Relaxed structures: Ta2RhNi8

In Ta2RhNi8, a fraction x of the Rh atoms was replaced by Ir. Every composition used one cell of 22 atoms with 2 of these sites, and the atoms and the lattice relaxed.

Ta2RhNi8 (P-1), relaxed in r2SCAN:
{"group": "P-1", "cell": {"a": 3.627, "b": 5.672, "c": 6.828, "alpha": 103.69, "beta": 105.4, "gamma": 90.01}, "sites": [["Ni", "2i", 0.0881, 0.4622, 0.1763], ["Ni", "2i", 0.1809, 0.8959, 0.3618], ["Ni", "2i", 0.2719, 0.3619, 0.5437], ["Ni", "2i", 0.4508, 0.2797, 0.9016], ["Rh", "1a", 0, 0, 0], ["Ta", "2i", 0.3612, 0.8126, 0.7224]]}

Ta2RhNi8 (P-1), relaxed in PBEsol:
{"group": "P-1", "cell": {"a": 3.619, "b": 5.654, "c": 6.805, "alpha": 103.7, "beta": 105.42, "gamma": 90.01}, "sites": [["Ni", "2i", 0.0883, 0.4619, 0.1766], ["Ni", "2i", 0.1807, 0.8965, 0.3615], ["Ni", "2i", 0.2722, 0.3615, 0.5443], ["Ni", "2i", 0.451, 0.2793, 0.9022], ["Rh", "1a", 0, 0, 0], ["Ta", "2i", 0.3613, 0.8127, 0.7225]]}

Ta2RhNi8 (P-1), relaxed in HSE06:
{"group": "P-1", "cell": {"a": 3.615, "b": 5.661, "c": 6.836, "alpha": 103.47, "beta": 105.32, "gamma": 90.03}, "sites": [["Ni", "2i", 0.0876, 0.4588, 0.1749], ["Ni", "2i", 0.181, 0.8957, 0.3622], ["Ni", "2i", 0.2705, 0.363, 0.541], ["Ni", "2i", 0.4507, 0.2772, 0.9012], ["Rh", "1a", 0, 0, 0], ["Ta", "2i", 0.3612, 0.8125, 0.7222]]}

Ta4IrRhNi16 (P-1), relaxed in PBEsol:
{"group": "P-1", "cell": {"a": 6.713, "b": 6.713, "c": 6.82, "alpha": 70.06, "beta": 86.89, "gamma": 65.33}, "sites": [["Ir", "1a", 0, 0, 0], ["Ni", "2i", 0.045, 0.3168, 0.4556], ["Ni", "2i", 0.0862, 0.6351, 0.9022], ["Ni", "2i", 0.1418, 0.9616, 0.3609], ["Ni", "2i", 0.1869, 0.2746, 0.8251], ["Ni", "2i", 0.3136, 0.2252, 0.1772], ["Ni", "2i", 0.3574, 0.5382, 0.639], ["Ni", "2i", 0.4137, 0.865, 0.0975], ["Ni", "2i", 0.4559, 0.1827, 0.5457], ["Rh", "1e", 0.5, 0.5, 0], ["Ta", "2i", 0.2267, 0.5851, 0.2787], ["Ta", "2i", 0.2755, 0.9125, 0.7214]]}

Ta4IrRhNi16 (P-1), relaxed in HSE06:
{"group": "P-1", "cell": {"a": 6.714, "b": 6.715, "c": 6.856, "alpha": 70.38, "beta": 87.06, "gamma": 65.18}, "sites": [["Ir", "1a", 0, 0, 0], ["Ni", "2i", 0.0465, 0.3169, 0.4587], ["Ni", "2i", 0.0871, 0.637, 0.9009], ["Ni", "2i", 0.1426, 0.9621, 0.3614], ["Ni", "2i", 0.186, 0.272, 0.8281], ["Ni", "2i", 0.3146, 0.2277, 0.1747], ["Ni", "2i", 0.3569, 0.5379, 0.6384], ["Ni", "2i", 0.4126, 0.8633, 0.099], ["Ni", "2i", 0.4544, 0.1826, 0.5427], ["Rh", "1e", 0.5, 0.5, 0], ["Ta", "2i", 0.2266, 0.5849, 0.2793], ["Ta", "2i", 0.2754, 0.913, 0.721]]}

Ta2IrNi8 (C2/m), relaxed in PBEsol:
{"group": "C2/m", "cell": {"a": 13.173, "b": 3.63, "c": 5.647, "beta": 103.97}, "sites": [["Ir", "2a", 0, 0, 0], ["Ni", "4i", 0.0488, 0.5, 0.7218], ["Ni", "4i", 0.0878, 0, 0.4608], ["Ni", "4i", 0.1802, 0, 0.8957], ["Ni", "4i", 0.2271, 0.5, 0.6383], ["Ta", "4i", 0.1398, 0.5, 0.1888]]}

Ta2IrNi8 (started in C2/m), relaxed in HSE06:
{"group": "P-1", "cell": {"a": 3.622, "b": 5.65, "c": 6.87, "alpha": 103.08, "beta": 105.26, "gamma": 90.01}, "sites": [["Ir", "1a", 0, 0, 0], ["Ni", "2i", 0.0862, 0.4573, 0.1723], ["Ni", "2i", 0.1806, 0.8945, 0.361], ["Ni", "2i", 0.2712, 0.3636, 0.5426], ["Ni", "2i", 0.4504, 0.2749, 0.9008], ["Ta", "2i", 0.3601, 0.8108, 0.72]]}
